Computed properties of Ti3MoCo2Si2Ge (Ima2)

This crystal was modelled from Ti3MoCo2Si3 (Amm2; itself made from TiCoSi by substitution) by replacing 33.3% of the Si by Ge in an ordered pattern, then rearranging the Ge and Si atoms into a pattern of space group Ima2.

How was it computed?
We optimised the atoms and lattice with plane-wave r2SCAN in our DFT code, keeping the symmetry. We then ran the hybrid HSE06 (our DFT code) on the result.

Computing times, on virtual CPUs of a shared Intel Xeon server
Method | k-points | One run
r2SCAN (our DFT code) | 6×6×6 | 2.5 min on 2 CPUs
r2SCAN (VASP) | 6×6×6 | not given
r2SCAN (our DFT code, second run) | 6×6×6 | 2.1 min on 2 CPUs
HSE06 (our DFT code) | 6×6×6 | 3 min on 12 CPUs
HSE12 (our DFT code) | 6×6×6 | 3.1 min on 12 CPUs
PBEsol+DMFT (w2dynamics) | 6×6×6 | not given
One run is the wall time to compute the 18-atom cell from scratch, at fixed geometry with those k-points, plus any analysis of its bands, orbitals and charges, which differs between methods. DMFT's k-points and times are for primitive cells, which can have fewer atoms, and one run covers its bands and all the iterations of its loop.

A machine-learned potential finds that this structure, once disturbed, distorts and gains at least 14 meV per atom. The properties listed below are for a state with no moment on Co. HSE06 tends to make a metal's bands too wide and its moments too large, so a GGA is often nearer to measurement. The density of states is a broadened average over interpolated bands, and can be 20% or more from the value at the Fermi level itself. The k-mesh alone can make changes of about 3% in the density of states, so its trend here is hardly resolved.

Where are the atoms?
The crystal is orthorhombic (Ima2). Its primitive cell in POSCAR format:
Ti3MoCo2Si2Ge
1.0
0 -0.01 6.5801
6.9018 0 0
-3.4509 5.4346 -3.2818
Ge Si Ti Co Mo
2 4 6 4 2
Direct
0.3115 0.8267 0.6534
0.6615 0.6768 0.3535
0.3138 0.3291 0.6582
0.659 0.1744 0.3487
0.0292 0.7517 0.0035
0.0292 0.2517 0.0035
0.9824 0.4474 0.4033
0.9824 0.956 0.4033
0.4137 0.7517 0.0035
0.4137 0.2517 0.0035
0.5826 0.0561 0.6036
0.5826 0.5475 0.6036
0.0063 0.8818 0.7636
0.0023 0.3759 0.7518
0.2541 0.1276 0.2552
0.2462 0.6217 0.2434
0.7592 0.0036 0.0072
0.7555 0.4999 0.9998

What does the calculation predict?
Method | Formation energy (eV/atom) | Volume per atom (Å³) | Density of states within 0.4 eV of E_F (states/eV per atom)
r2SCAN | −0.668 | 13.70 | 0.54
HSE06 | n/a | n/a | 0.35

It has no band gap in r2SCAN, and the states at the Fermi level are mainly Ti d and Co d. It has none in HSE06 or HSE12 either. Dynamical mean-field theory (PBEsol+DMFT in w2dynamics; U = 7.3 eV and J = 0.88 eV on Co d; U = 3.2 eV and J = 0.53 eV on Mo d; U = 3.7 eV and J = 0.57 eV on Ti d) describes the paramagnet at 600 K. Such results depend on U and J. The paramagnet is a Fermi liquid. It has a mass enhancement of 1.3 and no large unscreened d moment.

What is known of its stability?
At 0 K, the machine-learned potential MACE-MPA-0 finds it unstable, with imaginary vibration at the zone centre (down to 110i cm⁻¹). In r2SCAN another ordering, of space group Pm, lies 2 meV/atom lower.